Relaxed structures: Ga3AlP3Sb

One point defect at a time was put into Ga3AlP3Sb: Ga-on-Al antisite; Sb-on-Al antisite; Al-on-P antisite (next to 4 Ga). The perfect cell has 32 atoms. Its lattice was held, and the atoms relaxed.

Ga3AlP3Sb (Amm2), relaxed in r2SCAN+D4:
{"group": "Amm2", "cell": {"a": 3.967, "b": 7.948, "c": 11.227}, "sites": [["Al", "2b", 0.5, 0, 0.9831], ["Ga", "2b", 0.5, 0, 0.5026], ["Ga", "4d", 0, 0.2377, 0.7564], ["P", "2a", 0, 0, 0.627], ["P", "4e", 0.5, 0.2481, 0.3749], ["Sb", "2a", 0, 0, 0.1249]]}

A neutral Ga-on-Al antisite in Ga3AlP3Sb (Amm2), 32-atom cell, relaxed in r2SCAN:
{"group": "Imm2", "cell": {"a": 7.978, "b": 15.926, "c": 11.278}, "sites": [["Al", "2b", 0, 0.5, 0.0166], ["Al", "4d", 0, 0.2506, 0.0172], ["Ga", "2a", 0, 0, 0.0142], ["Ga", "2a", 0, 0, 0.4976], ["Ga", "2b", 0, 0.5, 0.4982], ["Ga", "4d", 0, 0.25, 0.4976], ["Ga", "8e", 0.2372, 0.1248, 0.2433], ["Ga", "8e", 0.2378, 0.3752, 0.2441], ["P", "4c", 0.2486, 0, 0.6252], ["P", "4c", 0.2497, 0, 0.1246], ["P", "4d", 0, 0.125, 0.3731], ["P", "4d", 0, 0.3751, 0.3733], ["P", "8e", 0.2484, 0.2499, 0.6254], ["Sb", "4d", 0, 0.1256, 0.8757], ["Sb", "4d", 0, 0.3751, 0.8744]]}

A neutral Ga-on-Al antisite in Ga3AlP3Sb (Amm2), 32-atom cell, relaxed in PBEsol:
{"group": "Imm2", "cell": {"a": 7.962, "b": 15.879, "c": 11.237}, "sites": [["Al", "2a", 0, 0, 0.0172], ["Al", "4d", 0, 0.2493, 0.0179], ["Ga", "2a", 0, 0, 0.4981], ["Ga", "2b", 0, 0.5, 0.0145], ["Ga", "2b", 0, 0.5, 0.4973], ["Ga", "4d", 0, 0.25, 0.4972], ["Ga", "8e", 0.237, 0.3753, 0.2432], ["Ga", "8e", 0.2378, 0.1248, 0.244], ["P", "4c", 0.2476, 0.5, 0.6253], ["P", "4c", 0.2498, 0, 0.6245], ["P", "4d", 0, 0.1249, 0.3732], ["P", "4d", 0, 0.375, 0.373], ["P", "8e", 0.2473, 0.2501, 0.6254], ["Sb", "4d", 0, 0.1248, 0.8743], ["Sb", "4d", 0, 0.3743, 0.8758]]}

A neutral Ga-on-Al antisite in Ga3AlP3Sb (Amm2), 32-atom cell, relaxed in r2SCAN+D4:
{"group": "Imm2", "cell": {"a": 7.948, "b": 15.869, "c": 11.227}, "sites": [["Al", "2a", 0, 0, 0.0167], ["Al", "4d", 0, 0.2494, 0.0174], ["Ga", "2a", 0, 0, 0.4982], ["Ga", "2b", 0, 0.5, 0.0143], ["Ga", "2b", 0, 0.5, 0.4975], ["Ga", "4d", 0, 0.25, 0.4975], ["Ga", "8e", 0.2371, 0.3752, 0.2433], ["Ga", "8e", 0.2377, 0.1248, 0.244], ["P", "4c", 0.2482, 0.5, 0.6252], ["P", "4c", 0.2499, 0.5, 0.1246], ["P", "4d", 0, 0.1249, 0.3734], ["P", "4d", 0, 0.375, 0.3732], ["P", "8e", 0.248, 0.2501, 0.6254], ["Sb", "4d", 0, 0.1248, 0.8744], ["Sb", "4d", 0, 0.3744, 0.8757]]}

A neutral Sb-on-Al antisite in Ga3AlP3Sb (Amm2), 32-atom cell, relaxed in r2SCAN:
{"group": "Imm2", "cell": {"a": 7.978, "b": 15.926, "c": 11.278}, "sites": [["Al", "2a", 0, 0, 0.018], ["Al", "4d", 0, 0.252, 0.023], ["Ga", "2a", 0, 0, 0.4864], ["Ga", "2b", 0, 0.5, 0.4948], ["Ga", "4d", 0, 0.2507, 0.4946], ["Ga", "8e", 0.2338, 0.1247, 0.2388], ["Ga", "8e", 0.2426, 0.3736, 0.2461], ["P", "4c", 0.2089, 0, 0.6359], ["P", "4c", 0.247, 0.5, 0.6233], ["P", "4d", 0, 0.1262, 0.369], ["P", "4d", 0, 0.3758, 0.3697], ["P", "8e", 0.2452, 0.2487, 0.6247], ["Sb", "2b", 0, 0.5, 0.031], ["Sb", "4d", 0, 0.1275, 0.8815], ["Sb", "4d", 0, 0.3702, 0.8686]]}

A neutral Sb-on-Al antisite in Ga3AlP3Sb (Amm2), 32-atom cell, relaxed in PBEsol:
{"group": "Imm2", "cell": {"a": 7.962, "b": 15.879, "c": 11.237}, "sites": [["Al", "2b", 0, 0.5, 0.0195], ["Al", "4d", 0, 0.2492, 0.0255], ["Ga", "2a", 0, 0, 0.4947], ["Ga", "2b", 0, 0.5, 0.484], ["Ga", "4d", 0, 0.2488, 0.4943], ["Ga", "8e", 0.2336, 0.3756, 0.239], ["Ga", "8e", 0.2413, 0.1267, 0.2454], ["P", "4c", 0.2102, 0.5, 0.6341], ["P", "4c", 0.2455, 0, 0.6234], ["P", "4d", 0, 0.124, 0.3694], ["P", "4d", 0, 0.3733, 0.3688], ["P", "8e", 0.2431, 0.2507, 0.6251], ["Sb", "2a", 0, 0, 0.0312], ["Sb", "4d", 0, 0.131, 0.8701], ["Sb", "4d", 0, 0.3729, 0.8806]]}

A neutral Sb-on-Al antisite in Ga3AlP3Sb (Amm2), 32-atom cell, relaxed in r2SCAN+D4:
{"group": "Imm2", "cell": {"a": 7.948, "b": 15.869, "c": 11.227}, "sites": [["Al", "2a", 0, 0, 0.0184], ["Al", "4d", 0, 0.2521, 0.0235], ["Ga", "2a", 0, 0, 0.4855], ["Ga", "2b", 0, 0.5, 0.4946], ["Ga", "4d", 0, 0.2507, 0.4944], ["Ga", "8e", 0.234, 0.1247, 0.2387], ["Ga", "8e", 0.2426, 0.3736, 0.246], ["P", "4c", 0.2083, 0, 0.6358], ["P", "4c", 0.2464, 0.5, 0.6233], ["P", "4d", 0, 0.1263, 0.3687], ["P", "4d", 0, 0.3758, 0.3696], ["P", "8e", 0.2445, 0.2487, 0.6247], ["Sb", "2b", 0, 0.5, 0.0319], ["Sb", "4d", 0, 0.1275, 0.8817], ["Sb", "4d", 0, 0.3702, 0.8689]]}

A neutral Al-on-P antisite (next to 4 Ga) in Ga3AlP3Sb (Amm2), 32-atom cell, relaxed in r2SCAN:
{"group": "Imm2", "cell": {"a": 7.978, "b": 15.926, "c": 11.278}, "sites": [["Al", "2a", 0, 0, 0.3805], ["Al", "4d", 0, 0.1261, 0.0164], ["Al", "4d", 0, 0.3758, 0.0205], ["Ga", "4c", 0.2326, 0, 0.2321], ["Ga", "4c", 0.2349, 0.5, 0.2445], ["Ga", "4d", 0, 0.1265, 0.5067], ["Ga", "4d", 0, 0.3732, 0.492], ["Ga", "8e", 0.233, 0.2476, 0.2457], ["P", "2b", 0, 0.5, 0.3738], ["P", "4d", 0, 0.2475, 0.3757], ["P", "8e", 0.2446, 0.3735, 0.6196], ["P", "8e", 0.2495, 0.3729, 0.1301], ["Sb", "2a", 0, 0, 0.8735], ["Sb", "2b", 0, 0.5, 0.8696], ["Sb", "4d", 0, 0.2521, 0.8727]]}

A neutral Al-on-P antisite (next to 4 Ga) in Ga3AlP3Sb (Amm2), 32-atom cell, relaxed in PBEsol:
{"group": "Imm2", "cell": {"a": 7.962, "b": 15.879, "c": 11.237}, "sites": [["Al", "2a", 0, 0, 0.3808], ["Al", "4d", 0, 0.1263, 0.0175], ["Al", "4d", 0, 0.3765, 0.0211], ["Ga", "4c", 0.231, 0, 0.2317], ["Ga", "4c", 0.2346, 0.5, 0.2444], ["Ga", "4d", 0, 0.1266, 0.5071], ["Ga", "4d", 0, 0.373, 0.491], ["Ga", "8e", 0.2325, 0.2473, 0.2456], ["P", "2b", 0, 0.5, 0.3737], ["P", "4d", 0, 0.247, 0.3758], ["P", "8e", 0.2431, 0.3735, 0.6194], ["P", "8e", 0.2496, 0.1272, 0.6304], ["Sb", "2a", 0, 0, 0.8735], ["Sb", "2b", 0, 0.5, 0.8679], ["Sb", "4d", 0, 0.2523, 0.8725]]}

A neutral Al-on-P antisite (next to 4 Ga) in Ga3AlP3Sb (Amm2), 32-atom cell, relaxed in r2SCAN+D4:
{"group": "Imm2", "cell": {"a": 7.948, "b": 15.869, "c": 11.227}, "sites": [["Al", "2a", 0, 0, 0.3807], ["Al", "4d", 0, 0.1261, 0.0167], ["Al", "4d", 0, 0.3759, 0.0206], ["Ga", "4c", 0.2324, 0, 0.2321], ["Ga", "4c", 0.2349, 0.5, 0.2444], ["Ga", "4d", 0, 0.1266, 0.5067], ["Ga", "4d", 0, 0.3732, 0.4917], ["Ga", "8e", 0.233, 0.2475, 0.2456], ["P", "2b", 0, 0.5, 0.3738], ["P", "4d", 0, 0.2475, 0.3757], ["P", "8e", 0.2442, 0.3735, 0.6196], ["P", "8e", 0.2499, 0.3729, 0.1301], ["Sb", "2a", 0, 0, 0.8736], ["Sb", "2b", 0, 0.5, 0.8695], ["Sb", "4d", 0, 0.2521, 0.8727]]}
